Relaxed structures: GeSi3

One point defect at a time was put into GeSi3: Si vacancy (next to 4 Si); Si vacancy (next to 2 Ge and 2 Si). The perfect cell has 32 atoms. Its lattice was held, and the atoms relaxed.

A neutral Si vacancy (next to 4 Si) in GeSi3 (P2/m), 32-atom cell, spin-polarized, relaxed in PBEsol (GPAW):
31
Lattice="6.3919 0 -6.6939 -6.3942 0 -6.6961 -6.393 7.7579 -0.0011" pbc="T T T"
Ge -6.076 7.635 -11.375
Si -3.644 3.889 -11.152
Ge -6.934 3.925 -8.998
Ge -6.934 7.712 -8.998
Si -2.89 3.894 -8.9
Si -9.368 7.719 -8.898
Si -2.89 7.743 -8.9
Ge -0.446 4.077 -8.563
Si 0.322 1.892 -7.763
Si 2.704 1.927 -7.798
Si -6.071 1.987 -7.764
Si -3.689 1.952 -7.799
Si -6.092 5.818 -7.766
Si -3.738 5.818 -7.81
Si -0.332 5.818 -6.38
Si -2.727 5.818 -5.673
Si -2.859 1.927 -5.571
Si 3.534 1.952 -5.57
Si -9.272 5.818 -5.596
Si -6.899 5.818 -5.559
Si -0.476 1.874 -5.539
Si -6.869 2.005 -5.541
Ge 0.318 4.001 -4.679
Si -3.591 3.916 -4.488
Si -10.036 7.748 -4.458
Si -3.591 7.72 -4.488
Ge -6.032 3.949 -4.301
Ge -6.032 7.687 -4.301
Si -2.974 3.918 -2.202
Ge -6.838 7.56 -1.869
Si -3.867 5.818 -1.062

A neutral Si vacancy (next to 2 Ge and 2 Si) in GeSi3 (P2/m), 32-atom cell, spin-polarized, relaxed in PBEsol (GPAW):
31
Lattice="6.3919 0 -6.6939 -6.3942 0 -6.6961 -6.393 7.7579 -0.0011" pbc="T T T"
Ge -5.999 7.636 -11.375
Si -3.567 3.889 -11.153
Ge -6.857 3.925 -8.999
Ge -6.857 7.712 -8.999
Si -2.813 3.894 -8.901
Si -9.292 7.719 -8.899
Si -2.813 7.743 -8.901
Ge -0.369 4.077 -8.563
Si 0.399 1.892 -7.764
Si 2.78 1.927 -7.798
Si -5.994 1.987 -7.765
Si -3.613 1.952 -7.8
Si -6.016 5.818 -7.767
Si -3.662 5.818 -7.811
Si -0.257 5.818 -6.379
Si -2.652 5.818 -5.674
Si -2.782 1.927 -5.572
Si 3.611 1.952 -5.57
Si -9.196 5.818 -5.597
Si -6.823 5.818 -5.56
Si -0.4 1.874 -5.54
Si -6.793 2.005 -5.541
Ge 0.395 4.001 -4.679
Si -3.514 3.916 -4.489
Si -9.959 7.748 -4.459
Si -3.514 7.721 -4.489
Ge -5.956 3.949 -4.301
Ge -5.956 7.688 -4.301
Si -2.898 3.918 -2.203
Ge -6.761 7.56 -1.869
Si -3.79 5.818 -1.063
